Relaxed structures from a DFT study of Zn on C's site in C (Fd-3m)

They can include metastable forms and reference structures, such as a clean host or a free molecule. Learned potentials proposed many of the starting structures, and made any amorphous part.

A periodic cell (C127Zn, charge +2, net moment 2 μB), relaxed in HSE06:
128
Lattice="7.1195 -7.1195 0 7.1195 0 7.1195 0 -7.1195 7.1195" pbc="T T T"
C 4.866 -3.981 1.344
C 3.138 -2.247 1.343
C 6.495 -5.628 1.491
C 1.505 -0.618 1.509
C 5.761 -6.67 2.245
C 3.995 -4.892 2.227
C 2.225 -3.121 2.227
C 7.574 -8.482 2.253
C 6.678 -7.562 3.123
C 4.866 -5.776 3.137
C 8.454 -5.791 3.123
C 3.11 -4.004 3.114
C 6.652 -3.986 3.133
C 1.337 -2.249 3.139
C 4.893 -2.224 3.114
C 3.139 -0.452 3.138
C 7.562 -10.234 4.004
C 5.783 -8.454 4.005
C 9.345 -8.457 4.011
C 4.004 -6.679 4.002
C 7.563 -6.675 4.01
C 2.225 -4.891 3.997
C 5.781 -4.895 4.01
C 4.005 -3.114 4.004
C 6.674 -9.343 4.895
C 4.896 -7.564 4.895
C 8.454 -7.565 4.898
C 3.139 -5.776 4.87
C 6.675 -5.784 4.898
C 10.23 -5.784 4.895
C 1.337 -3.98 4.869
C 4.893 -4.004 4.894
C 8.454 -4.006 4.896
C 3.11 -2.225 4.893
C 6.652 -2.243 4.875
C 4.866 -0.453 4.87
C 7.574 -11.985 5.755
C 5.783 -10.232 5.783
C 9.345 -10.227 5.781
C 4.007 -8.455 5.783
C 7.562 -8.453 5.785
C 11.114 -8.456 5.781
C 2.257 -6.667 5.756
C 5.785 -6.675 5.785
C 9.34 -6.674 5.785
C 4.013 -4.891 5.781
C 7.563 -4.896 5.785
C 5.781 -3.12 5.785
C 1.505 -5.611 6.499
C 6.495 -0.6 6.517
C 6.678 -11.115 6.675
C 4.897 -9.343 6.674
C 8.453 -9.34 6.673
C 3.127 -7.561 6.676
C 6.675 -7.563 6.674
C 10.227 -7.564 6.673
C 4.9 -5.783 6.673
C 8.453 -5.785 6.675
C 11.996 -5.786 6.675
C 3.138 -3.981 6.665
C 6.675 -4.008 6.674
C 10.23 -4.006 6.674
C 4.866 -2.248 6.664
C 8.454 -2.233 6.68
Zn 7.599 -13.793 7.564
C 5.762 -11.994 7.566
C 9.375 -11.987 7.558
C 4.004 -10.236 7.558
C 7.563 -10.229 7.562
C 11.123 -10.231 7.569
C 2.256 -8.481 7.569
C 5.785 -8.453 7.563
C 9.34 -8.453 7.563
C 12.881 -8.473 7.561
C 4.013 -6.674 7.564
C 7.563 -6.674 7.564
C 11.116 -6.674 7.564
C 5.785 -4.895 7.564
C 9.341 -4.895 7.564
C 7.563 -3.119 7.565
C 8.454 -11.115 8.447
C 6.675 -9.34 8.453
C 10.23 -9.342 8.453
C 4.9 -7.565 8.454
C 8.453 -7.563 8.453
C 11.996 -7.562 8.452
C 3.127 -5.787 8.451
C 6.675 -5.785 8.453
C 10.227 -5.784 8.454
C 4.897 -4.005 8.453
C 8.454 -4.008 8.454
C 6.678 -2.233 8.452
C 11.127 -12.013 9.344
C 5.781 -10.228 9.342
C 9.344 -10.233 9.344
C 12.902 -10.235 9.344
C 4.013 -8.457 9.346
C 7.563 -8.453 9.342
C 11.119 -8.456 9.346
C 5.785 -6.673 9.342
C 9.34 -6.674 9.342
C 7.562 -4.895 9.343
C 9.376 -13.8 9.371
C 7.573 -12.007 9.35
C 10.234 -11.125 10.233
C 8.454 -9.342 10.231
C 12.015 -9.344 10.234
C 6.675 -7.564 10.229
C 10.23 -7.564 10.232
C 4.896 -5.785 10.232
C 8.454 -5.783 10.229
C 6.675 -4.005 10.232
C 11.123 -13.789 11.126
C 9.344 -12.013 11.124
C 12.902 -12.013 11.122
C 7.577 -10.234 11.123
C 11.123 -10.234 11.123
C 5.781 -8.453 11.117
C 9.344 -8.454 11.122
C 7.563 -6.673 11.117
C 12.015 -11.124 12.013
C 10.234 -9.343 12.014
C 8.454 -7.557 12.004
C 6.678 -5.786 12.004
C 12.88 -13.797 12.882
C 11.119 -12.012 12.901
C 9.344 -10.234 12.902
C 7.573 -8.46 12.896

A periodic cell (C127Zn, net moment 2 μB), relaxed in HSE06:
128
Lattice="7.1195 -7.1195 0 7.1195 0 7.1195 0 -7.1195 7.1195" pbc="T T T"
C 4.878 -3.987 1.335
C 3.136 -2.246 1.335
C 6.514 -5.633 1.49
C 1.457 -0.607 1.503
C 3.999 -4.893 2.227
C 2.226 -3.121 2.227
C 7.584 -8.497 2.27
C 5.762 -6.669 2.25
C 6.679 -7.569 3.125
C 4.878 -5.785 3.133
C 8.455 -5.791 3.122
C 3.115 -4.004 3.112
C 6.673 -3.987 3.133
C 1.333 -2.253 3.144
C 4.896 -2.225 3.112
C 3.136 -0.444 3.138
C 7.566 -10.234 4.004
C 5.782 -8.454 4.009
C 9.347 -8.458 4.013
C 4.006 -6.672 4.002
C 7.563 -6.676 4.01
C 2.227 -4.89 3.994
C 5.781 -4.893 4.011
C 4.004 -3.114 4.004
C 6.675 -9.344 4.895
C 4.894 -7.562 4.896
C 8.456 -7.566 4.899
C 3.136 -5.784 4.871
C 6.675 -5.785 4.897
C 10.235 -5.786 4.895
C 1.333 -3.976 4.863
C 4.896 -4.003 4.895
C 8.455 -4.006 4.895
C 3.115 -2.224 4.896
C 6.673 -2.241 4.875
C 4.878 -0.443 4.874
C 7.583 -11.971 5.737
C 5.782 -10.231 5.785
C 9.345 -10.227 5.78
C 4 -8.451 5.785
C 7.562 -8.453 5.786
C 11.118 -8.455 5.781
C 5.783 -6.673 5.786
C 9.343 -6.674 5.786
C 2.247 -6.649 5.752
C 4.01 -4.891 5.78
C 7.563 -4.896 5.786
C 5.783 -3.119 5.783
C 1.457 -5.621 6.505
C 6.514 -0.595 6.517
C 6.681 -11.117 6.669
C 4.893 -9.342 6.675
C 8.456 -9.341 6.672
C 3.111 -7.56 6.678
C 6.674 -7.564 6.674
C 10.233 -7.565 6.674
C 4.894 -5.784 6.674
C 8.455 -5.785 6.675
C 12.008 -5.786 6.675
C 3.136 -3.982 6.672
C 6.675 -4.007 6.675
C 10.235 -4.005 6.675
C 4.877 -2.241 6.673
C 8.455 -2.229 6.681
C 9.365 -11.986 7.538
Zn 7.612 -13.793 7.564
C 5.764 -11.992 7.568
C 4.006 -10.237 7.565
C 7.563 -10.229 7.562
C 11.126 -10.231 7.562
C 2.245 -8.482 7.589
C 5.782 -8.453 7.564
C 9.342 -8.453 7.564
C 12.883 -8.476 7.558
C 4 -6.674 7.563
C 7.562 -6.674 7.563
C 11.12 -6.674 7.564
C 5.782 -4.895 7.563
C 9.343 -4.896 7.564
C 7.563 -3.118 7.566
C 8.455 -11.119 8.445
C 3.111 -5.789 8.45
C 6.675 -9.341 8.453
C 10.235 -9.343 8.451
C 4.894 -7.564 8.453
C 8.454 -7.563 8.452
C 12.008 -7.562 8.452
C 6.674 -5.784 8.453
C 10.233 -5.784 8.454
C 4.893 -4.006 8.453
C 8.456 -4.008 8.454
C 6.681 -2.231 8.458
C 11.119 -12.016 9.341
C 5.783 -10.229 9.344
C 9.341 -10.232 9.341
C 12.902 -10.237 9.342
C 4.009 -8.457 9.347
C 7.563 -8.452 9.341
C 11.121 -8.455 9.344
C 5.782 -6.675 9.34
C 9.342 -6.674 9.342
C 7.562 -4.895 9.341
C 9.366 -13.818 9.376
C 7.56 -11.994 9.366
C 10.232 -11.124 10.231
C 8.455 -9.343 10.232
C 12.015 -9.345 10.233
C 6.675 -7.563 10.23
C 10.235 -7.562 10.232
C 4.894 -5.786 10.231
C 8.456 -5.782 10.229
C 6.675 -4.004 10.232
C 11.125 -13.795 11.126
C 9.343 -12.015 11.125
C 12.901 -12.013 11.119
C 7.566 -10.234 11.123
C 11.121 -10.233 11.123
C 5.781 -8.455 11.116
C 9.343 -8.452 11.121
C 7.564 -6.672 11.117
C 12.015 -11.122 12.013
C 10.232 -9.343 12.015
C 8.456 -7.557 12.005
C 6.68 -5.779 12.001
C 12.882 -13.798 12.877
C 11.122 -12.013 12.903
C 9.341 -10.235 12.905
C 7.56 -8.474 12.881

A periodic cell (C127Zn, charge -1, net moment 1 μB), relaxed in HSE06:
128
Lattice="7.1195 -7.1195 0 7.1195 0 7.1195 0 -7.1195 7.1195" pbc="T T T"
C 4.873 -3.986 1.329
C 3.14 -2.247 1.329
C 6.502 -5.659 1.464
C 1.481 -0.59 1.486
C 5.749 -6.661 2.25
C 3.995 -4.892 2.226
C 2.227 -3.12 2.227
C 7.593 -8.484 2.257
C 6.679 -7.566 3.114
C 4.873 -5.79 3.133
C 8.456 -5.794 3.112
C 3.113 -4.005 3.113
C 6.675 -3.994 3.125
C 1.33 -2.248 3.137
C 4.897 -2.224 3.113
C 3.141 -0.439 3.137
C 7.57 -10.234 4.004
C 5.785 -8.452 4.005
C 9.346 -8.457 4.01
C 4.005 -6.67 4.001
C 7.563 -6.676 4.003
C 2.227 -4.891 3.998
C 5.781 -4.894 4.008
C 4.005 -3.114 4.004
C 6.676 -9.345 4.893
C 4.896 -7.563 4.893
C 8.455 -7.565 4.895
C 3.14 -5.789 4.871
C 6.675 -5.785 4.894
C 10.232 -5.784 4.893
C 1.33 -3.982 4.871
C 4.897 -4.005 4.895
C 8.454 -4.004 4.893
C 3.113 -2.223 4.895
C 6.674 -2.235 4.882
C 4.873 -0.438 4.874
C 7.593 -11.984 5.751
C 5.785 -10.234 5.785
C 9.347 -10.228 5.78
C 4.005 -8.451 5.786
C 7.563 -8.454 5.784
C 11.115 -8.456 5.781
C 5.785 -6.674 5.784
C 9.34 -6.674 5.784
C 2.259 -6.644 5.752
C 4.011 -4.891 5.78
C 7.562 -4.894 5.784
C 5.781 -3.118 5.784
C 1.481 -5.638 6.521
C 6.502 -0.569 6.544
C 6.68 -11.125 6.672
C 4.895 -9.344 6.674
C 8.455 -9.344 6.672
C 3.119 -7.56 6.677
C 6.675 -7.564 6.673
C 10.23 -7.565 6.674
C 4.898 -5.783 6.673
C 8.454 -5.783 6.673
C 12.003 -5.784 6.673
C 3.139 -3.982 6.678
C 6.675 -4.003 6.674
C 10.231 -4.003 6.674
C 4.873 -2.243 6.678
C 8.455 -2.221 6.684
C 9.379 -11.984 7.534
Zn 7.601 -13.793 7.564
C 5.75 -11.99 7.575
C 4.005 -10.237 7.566
C 7.562 -10.235 7.562
C 11.125 -10.231 7.561
C 2.259 -8.483 7.593
C 5.785 -8.454 7.563
C 9.34 -8.455 7.563
C 12.869 -8.478 7.552
C 4.007 -6.674 7.563
C 7.563 -6.674 7.563
C 11.116 -6.674 7.564
C 5.785 -4.894 7.564
C 9.34 -4.894 7.564
C 7.562 -3.112 7.566
C 8.455 -11.127 8.443
C 6.675 -9.344 8.453
C 10.232 -9.346 8.453
C 4.898 -7.565 8.454
C 8.453 -7.564 8.454
C 12.002 -7.564 8.454
C 3.118 -5.789 8.45
C 6.675 -5.783 8.454
C 10.229 -5.784 8.454
C 4.896 -4.004 8.454
C 8.455 -4.004 8.454
C 6.68 -2.223 8.456
C 11.123 -12.017 9.341
C 5.781 -10.23 9.344
C 9.339 -10.236 9.341
C 12.905 -10.234 9.342
C 4.011 -8.457 9.347
C 7.562 -8.454 9.343
C 11.117 -8.454 9.344
C 5.784 -6.674 9.343
C 9.34 -6.674 9.344
C 7.563 -4.894 9.343
C 9.379 -13.824 9.376
C 7.551 -12.009 9.35
C 10.233 -11.126 10.231
C 8.453 -9.345 10.234
C 12.015 -9.343 10.233
C 6.675 -7.564 10.233
C 10.232 -7.563 10.235
C 4.896 -5.784 10.234
C 8.454 -5.782 10.233
C 6.676 -4.003 10.234
C 11.124 -13.797 11.126
C 9.339 -12.016 11.121
C 12.904 -12.015 11.123
C 7.561 -10.234 11.123
C 11.122 -10.233 11.123
C 5.781 -8.454 11.119
C 9.339 -8.451 11.125
C 7.563 -6.673 11.123
C 12.015 -11.125 12.014
C 10.233 -9.341 12.015
C 8.456 -7.554 12.015
C 6.679 -5.783 12.012
C 12.869 -13.806 12.877
C 11.117 -12.013 12.903
C 9.339 -10.231 12.905
C 7.551 -8.459 12.896

A periodic cell (C127Zn, charge -2), relaxed in HSE06:
128
Lattice="7.1195 -7.1195 0 7.1195 0 7.1195 0 -7.1195 7.1195" pbc="T T T"
C 4.874 -3.984 1.325
C 3.135 -2.244 1.326
C 6.533 -5.643 1.477
C 1.478 -0.587 1.477
C 7.59 -8.478 2.247
C 5.758 -6.647 2.25
C 3.998 -4.892 2.226
C 2.225 -3.119 2.226
C 6.679 -7.56 3.113
C 4.874 -5.793 3.134
C 8.452 -5.787 3.113
C 3.112 -4.006 3.112
C 6.683 -3.983 3.135
C 1.326 -2.244 3.133
C 4.896 -2.222 3.112
C 3.134 -0.436 3.134
C 7.571 -10.234 4.004
C 5.787 -8.45 4.003
C 9.344 -8.456 4.009
C 4.003 -6.668 4.003
C 7.563 -6.673 4.004
C 2.225 -4.892 3.999
C 5.78 -4.892 4.009
C 4.002 -3.114 4.004
C 6.676 -9.344 4.892
C 4.895 -7.564 4.893
C 8.454 -7.564 4.895
C 3.134 -5.793 4.874
C 6.674 -5.784 4.895
C 10.236 -5.785 4.893
C 1.327 -3.985 4.874
C 4.896 -4.006 4.896
C 8.456 -4.004 4.893
C 3.113 -2.222 4.896
C 6.683 -2.245 4.872
C 4.874 -0.436 4.873
C 7.591 -11.99 5.76
C 5.787 -10.235 5.786
C 9.344 -10.229 5.782
C 4.003 -8.451 5.787
C 7.563 -8.454 5.784
C 11.117 -8.456 5.782
C 5.783 -6.674 5.784
C 9.342 -6.674 5.784
C 2.249 -6.646 5.758
C 4.008 -4.892 5.781
C 7.563 -4.894 5.784
C 5.78 -3.12 5.781
C 1.478 -5.642 6.531
C 6.533 -0.586 6.531
C 6.678 -11.125 6.678
C 4.895 -9.345 6.674
C 8.454 -9.343 6.674
C 3.115 -7.561 6.677
C 6.675 -7.564 6.673
C 10.233 -7.564 6.673
C 4.896 -5.784 6.674
C 8.455 -5.784 6.673
C 12.016 -5.788 6.678
C 3.135 -3.985 6.682
C 6.674 -4.006 6.673
C 10.236 -4.004 6.674
C 4.874 -2.245 6.682
C 8.452 -2.224 6.676
C 9.369 -11.987 7.535
C 12.876 -8.48 7.536
Zn 7.565 -13.794 7.564
C 5.757 -11.988 7.592
C 4.003 -10.234 7.569
C 7.563 -10.234 7.564
C 11.122 -10.233 7.558
C 2.25 -8.48 7.592
C 5.783 -8.454 7.564
C 9.343 -8.454 7.564
C 4.003 -6.674 7.564
C 7.563 -6.674 7.564
C 11.123 -6.674 7.563
C 5.784 -4.895 7.564
C 9.342 -4.894 7.564
C 7.563 -3.114 7.562
C 12.016 -7.56 8.45
C 3.115 -5.787 8.45
C 6.678 -2.223 8.449
C 8.452 -11.124 8.451
C 6.675 -9.343 8.454
C 10.236 -9.344 8.454
C 4.896 -7.564 8.454
C 8.455 -7.564 8.454
C 6.675 -5.784 8.454
C 10.233 -5.784 8.453
C 4.895 -4.003 8.453
C 8.454 -4.005 8.453
C 11.123 -12.017 9.34
C 5.78 -10.228 9.345
C 9.341 -10.234 9.34
C 12.906 -10.233 9.34
C 4.008 -8.456 9.346
C 7.563 -8.454 9.343
C 11.125 -8.45 9.34
C 5.783 -6.674 9.344
C 9.343 -6.674 9.343
C 7.563 -4.894 9.344
C 9.369 -13.821 9.369
C 7.535 -11.986 9.372
C 10.234 -11.125 10.232
C 8.455 -9.344 10.234
C 12.017 -9.342 10.232
C 6.675 -7.564 10.232
C 10.235 -7.564 10.234
C 4.895 -5.784 10.234
C 8.454 -5.785 10.232
C 6.676 -4.003 10.234
C 11.123 -13.8 11.123
C 9.34 -12.017 11.122
C 12.907 -12.017 11.125
C 7.559 -10.234 11.123
C 11.124 -10.234 11.123
C 5.78 -8.456 11.118
C 9.341 -8.451 11.124
C 7.563 -6.675 11.124
C 12.017 -11.125 12.015
C 10.234 -9.343 12.015
C 8.451 -7.562 12.013
C 6.679 -5.788 12.015
C 12.877 -13.821 12.878
C 11.124 -12.017 12.906
C 9.341 -10.233 12.907
C 7.535 -8.482 12.875

A periodic cell (C127Zn, charge +4), relaxed in HSE06:
128
Lattice="7.1195 -7.1195 0 7.1195 0 7.1195 0 -7.1195 7.1195" pbc="T T T"
C 4.866 -3.979 1.356
C 3.141 -2.253 1.366
C 6.502 -5.606 1.517
C 1.524 -0.631 1.522
C 7.566 -8.466 2.238
C 5.769 -6.673 2.244
C 3.995 -4.893 2.227
C 2.223 -3.122 2.228
C 6.68 -7.56 3.132
C 4.866 -5.764 3.143
C 8.451 -5.787 3.132
C 3.113 -4.004 3.114
C 6.647 -3.977 3.143
C 1.351 -2.253 3.143
C 4.893 -2.226 3.114
C 3.138 -0.474 3.141
C 7.561 -10.234 4.004
C 5.781 -8.455 4.008
C 9.343 -8.457 4.012
C 4.001 -6.683 4.005
C 7.563 -6.673 4.013
C 2.224 -4.892 3.995
C 5.782 -4.893 4.014
C 4.004 -3.115 4.004
C 6.675 -9.343 4.894
C 4.894 -7.562 4.897
C 8.453 -7.563 4.903
C 3.138 -5.756 4.866
C 6.675 -5.784 4.904
C 10.233 -5.785 4.895
C 1.352 -3.976 4.864
C 4.893 -4.003 4.894
C 8.455 -4.006 4.897
C 6.647 -2.251 4.864
C 3.113 -2.224 4.894
C 4.866 -0.464 4.865
C 7.566 -12.001 5.769
C 5.783 -10.232 5.781
C 9.343 -10.225 5.78
C 4.007 -8.457 5.783
C 7.562 -8.454 5.784
C 11.115 -8.455 5.782
C 2.233 -6.683 5.775
C 5.785 -6.675 5.786
C 9.343 -6.672 5.785
C 4.012 -4.894 5.782
C 7.565 -4.894 5.786
C 5.783 -3.122 5.782
C 1.524 -5.597 6.485
C 6.502 -0.624 6.491
C 3.141 -3.975 6.642
C 6.679 -11.109 6.678
C 4.896 -9.344 6.675
C 8.453 -9.335 6.675
C 3.13 -7.559 6.678
C 6.676 -7.563 6.675
C 10.226 -7.563 6.674
C 4.902 -5.784 6.674
C 8.453 -5.786 6.675
C 12 -5.789 6.678
C 6.674 -4.011 6.674
C 10.233 -4.008 6.673
C 4.867 -2.251 6.651
C 8.449 -2.24 6.678
Zn 7.559 -13.794 7.564
C 5.772 -11.999 7.562
C 9.353 -12.007 7.571
C 4 -10.233 7.554
C 7.564 -10.227 7.563
C 11.12 -10.234 7.574
C 2.234 -8.46 7.556
C 5.785 -8.454 7.562
C 9.343 -8.453 7.564
C 12.891 -8.469 7.565
C 4.014 -6.674 7.563
C 7.563 -6.674 7.564
C 11.118 -6.674 7.563
C 5.786 -4.895 7.566
C 9.342 -4.894 7.562
C 7.564 -3.122 7.564
C 12 -7.558 8.45
C 3.13 -5.789 8.448
C 6.68 -2.239 8.449
C 8.45 -11.107 8.45
C 6.675 -9.337 8.452
C 10.233 -9.34 8.455
C 4.902 -7.564 8.452
C 8.453 -7.562 8.452
C 6.675 -5.786 8.453
C 10.226 -5.785 8.452
C 4.896 -4.006 8.452
C 8.453 -4.013 8.453
C 11.126 -12.011 9.344
C 5.782 -10.226 9.344
C 9.346 -10.231 9.345
C 12.902 -10.235 9.344
C 4.013 -8.454 9.345
C 7.565 -8.454 9.34
C 11.123 -8.455 9.346
C 5.785 -6.673 9.343
C 9.343 -6.675 9.341
C 7.561 -4.894 9.344
C 9.353 -13.785 9.352
C 7.57 -11.997 9.361
C 10.234 -11.124 10.233
C 8.454 -9.342 10.23
C 12.016 -9.343 10.233
C 6.676 -7.564 10.224
C 10.232 -7.563 10.232
C 4.895 -5.785 10.23
C 8.453 -5.786 10.224
C 6.674 -4.004 10.232
C 11.12 -13.784 11.12
C 9.346 -12.011 11.127
C 12.902 -12.011 11.12
C 7.579 -10.234 11.124
C 11.124 -10.233 11.123
C 5.781 -8.454 11.112
C 9.347 -8.458 11.119
C 7.563 -6.674 11.115
C 12.015 -11.124 12.013
C 10.234 -9.344 12.015
C 8.451 -7.561 11.994
C 6.679 -5.788 11.996
C 12.889 -13.795 12.885
C 11.123 -12.013 12.901
C 9.346 -10.236 12.903
C 7.571 -8.47 12.885

A periodic cell (C127Zn, charge +3, net moment 1 μB), relaxed in HSE06:
128
Lattice="7.1195 -7.1195 0 7.1195 0 7.1195 0 -7.1195 7.1195" pbc="T T T"
C 4.869 -3.978 1.354
C 3.137 -2.25 1.353
C 6.5 -5.607 1.515
C 1.496 -0.63 1.523
C 5.775 -6.675 2.242
C 3.999 -4.893 2.227
C 2.225 -3.123 2.228
C 7.571 -8.485 2.257
C 6.68 -7.564 3.132
C 4.868 -5.768 3.142
C 8.453 -5.789 3.132
C 3.113 -4.004 3.115
C 6.65 -3.978 3.142
C 1.342 -2.255 3.146
C 4.892 -2.224 3.115
C 3.137 -0.461 3.142
C 7.559 -10.234 4.005
C 5.782 -8.455 4.009
C 9.345 -8.458 4.014
C 4.005 -6.683 4.003
C 7.563 -6.675 4.015
C 2.225 -4.891 3.996
C 5.783 -4.894 4.013
C 4.006 -3.115 4.005
C 6.675 -9.342 4.897
C 4.896 -7.564 4.898
C 8.455 -7.565 4.902
C 3.137 -5.769 4.867
C 6.675 -5.785 4.902
C 10.233 -5.785 4.899
C 1.342 -3.974 4.864
C 4.892 -4.005 4.895
C 8.456 -4.008 4.899
C 6.651 -2.251 4.868
C 3.113 -2.225 4.894
C 4.869 -0.462 4.868
C 7.571 -11.983 5.753
C 5.782 -10.231 5.783
C 9.345 -10.225 5.781
C 4.004 -8.454 5.785
C 7.563 -8.452 5.787
C 11.118 -8.456 5.783
C 2.243 -6.672 5.761
C 5.784 -6.675 5.787
C 9.343 -6.675 5.787
C 4.011 -4.892 5.782
C 7.564 -4.897 5.788
C 5.783 -3.123 5.784
C 1.496 -5.599 6.486
C 6.5 -0.622 6.495
C 6.68 -11.109 6.674
C 4.896 -9.341 6.675
C 8.455 -9.338 6.674
C 3.122 -7.559 6.679
C 6.675 -7.563 6.676
C 10.23 -7.564 6.675
C 4.898 -5.784 6.674
C 8.454 -5.786 6.677
C 12.003 -5.788 6.678
C 3.137 -3.979 6.657
C 6.675 -4.011 6.676
C 10.233 -4.008 6.675
C 4.869 -2.251 6.655
C 8.452 -2.24 6.679
Zn 7.592 -13.794 7.564
C 5.777 -12 7.562
C 9.361 -11.993 7.564
C 4.005 -10.236 7.554
C 7.564 -10.226 7.563
C 11.124 -10.232 7.575
C 2.241 -8.475 7.565
C 5.784 -8.452 7.564
C 9.343 -8.452 7.564
C 12.896 -8.468 7.567
C 4.009 -6.674 7.564
C 7.564 -6.675 7.565
C 11.121 -6.674 7.564
C 5.784 -4.896 7.565
C 9.343 -4.897 7.565
C 7.564 -3.123 7.566
C 8.452 -11.109 8.45
C 3.121 -5.79 8.45
C 6.675 -9.338 8.453
C 10.233 -9.34 8.454
C 4.897 -7.564 8.454
C 8.454 -7.563 8.453
C 12.003 -7.56 8.451
C 6.675 -5.786 8.453
C 10.23 -5.785 8.454
C 4.896 -4.008 8.454
C 8.455 -4.011 8.455
C 6.68 -2.24 8.455
C 11.123 -12.014 9.345
C 5.783 -10.226 9.345
C 9.346 -10.231 9.345
C 12.902 -10.237 9.346
C 4.011 -8.456 9.347
C 7.564 -8.452 9.341
C 11.124 -8.455 9.346
C 5.784 -6.674 9.341
C 9.343 -6.674 9.342
C 7.563 -4.896 9.342
C 9.362 -13.797 9.368
C 7.574 -11.999 9.36
C 10.234 -11.125 10.234
C 8.456 -9.34 10.23
C 12.015 -9.344 10.235
C 6.675 -7.564 10.227
C 10.233 -7.564 10.23
C 4.896 -5.785 10.231
C 8.455 -5.784 10.227
C 6.675 -4.007 10.232
C 11.125 -13.785 11.126
C 9.346 -12.013 11.128
C 12.901 -12.013 11.12
C 7.582 -10.234 11.124
C 11.124 -10.234 11.124
C 5.783 -8.455 11.115
C 9.346 -8.455 11.121
C 7.563 -6.673 11.114
C 12.016 -11.124 12.014
C 10.234 -9.343 12.014
C 8.453 -7.559 11.997
C 6.68 -5.784 11.997
C 12.894 -13.793 12.887
C 11.123 -12.013 12.903
C 9.346 -10.237 12.903
C 7.574 -8.469 12.889

A periodic cell (C127Zn, charge +2), relaxed in HSE06:
128
Lattice="7.1195 -7.1195 0 7.1195 0 7.1195 0 -7.1195 7.1195" pbc="T T T"
C 4.874 -3.983 1.35
C 3.132 -2.247 1.349
C 6.509 -5.627 1.505
C 1.454 -0.627 1.533
C 5.779 -6.676 2.243
C 4.003 -4.895 2.226
C 2.225 -3.125 2.23
C 7.577 -8.502 2.278
C 6.679 -7.57 3.136
C 4.873 -5.773 3.139
C 8.455 -5.793 3.133
C 3.115 -4.005 3.113
C 6.655 -3.983 3.139
C 4.893 -2.224 3.114
C 3.136 -0.455 3.145
C 1.336 -2.259 3.152
C 7.561 -10.234 4.005
C 5.78 -8.456 4.012
C 9.346 -8.459 4.018
C 4.007 -6.679 4.001
C 7.563 -6.677 4.017
C 2.227 -4.889 3.992
C 5.784 -4.895 4.013
C 4.006 -3.115 4.005
C 6.674 -9.343 4.898
C 4.893 -7.564 4.9
C 8.455 -7.566 4.904
C 3.136 -5.775 4.865
C 6.675 -5.786 4.903
C 10.235 -5.785 4.9
C 1.336 -3.97 4.858
C 4.894 -4.005 4.895
C 8.457 -4.008 4.9
C 3.115 -2.224 4.896
C 6.655 -2.246 4.87
C 4.873 -0.456 4.87
C 7.577 -11.966 5.731
C 2.243 -6.655 5.748
C 5.781 -10.231 5.784
C 9.345 -10.224 5.779
C 3.997 -8.452 5.787
C 7.561 -8.453 5.788
C 11.122 -8.454 5.784
C 5.781 -6.674 5.788
C 9.344 -6.674 5.788
C 4.01 -4.891 5.78
C 7.564 -4.896 5.788
C 5.785 -3.121 5.785
C 1.453 -5.602 6.476
C 6.509 -0.602 6.505
C 6.683 -11.11 6.669
C 4.893 -9.341 6.675
C 8.456 -9.339 6.673
C 3.11 -7.555 6.68
C 6.673 -7.564 6.676
C 10.232 -7.564 6.676
C 4.893 -5.784 6.675
C 8.455 -5.786 6.677
C 12.008 -5.789 6.677
C 3.132 -3.982 6.661
C 6.675 -4.01 6.677
C 10.234 -4.007 6.676
C 4.875 -2.246 6.66
C 8.453 -2.235 6.683
Zn 7.659 -13.794 7.565
C 5.785 -12.007 7.56
C 9.356 -11.989 7.55
C 4.006 -10.237 7.558
C 7.563 -10.226 7.562
C 11.126 -10.231 7.571
C 2.237 -8.48 7.579
C 5.782 -8.452 7.564
C 9.344 -8.452 7.564
C 12.905 -8.461 7.569
C 4.001 -6.674 7.565
C 7.562 -6.674 7.564
C 11.123 -6.674 7.565
C 5.781 -4.897 7.564
C 9.344 -4.896 7.565
C 7.563 -3.122 7.567
C 8.453 -11.113 8.447
C 3.11 -5.793 8.449
C 6.675 -9.339 8.453
C 10.234 -9.341 8.453
C 4.894 -7.564 8.454
C 8.455 -7.563 8.452
C 12.008 -7.56 8.452
C 6.673 -5.785 8.453
C 10.232 -5.785 8.453
C 4.893 -4.008 8.454
C 8.455 -4.01 8.456
C 6.682 -2.238 8.46
C 11.117 -12.016 9.342
C 5.785 -10.228 9.345
C 9.345 -10.233 9.343
C 12.9 -10.237 9.345
C 4.009 -8.457 9.349
C 7.564 -8.452 9.341
C 11.124 -8.455 9.344
C 5.782 -6.674 9.341
C 9.344 -6.674 9.341
C 7.561 -4.896 9.341
C 9.363 -13.813 9.381
C 7.575 -12.006 9.358
C 10.232 -11.126 10.234
C 8.456 -9.341 10.229
C 12.015 -9.344 10.235
C 6.674 -7.563 10.226
C 10.235 -7.563 10.23
C 4.893 -5.785 10.229
C 8.456 -5.782 10.225
C 6.674 -4.005 10.231
C 11.126 -13.789 11.128
C 9.345 -12.015 11.129
C 12.899 -12.012 11.117
C 7.581 -10.234 11.124
C 11.121 -10.234 11.124
C 5.784 -8.454 11.116
C 9.345 -8.454 11.12
C 7.563 -6.672 11.112
C 12.014 -11.123 12.013
C 10.232 -9.343 12.015
C 8.455 -7.556 11.996
C 6.679 -5.779 11.993
C 12.898 -13.792 12.885
C 11.125 -12.013 12.904
C 9.345 -10.235 12.906
C 7.575 -8.462 12.89
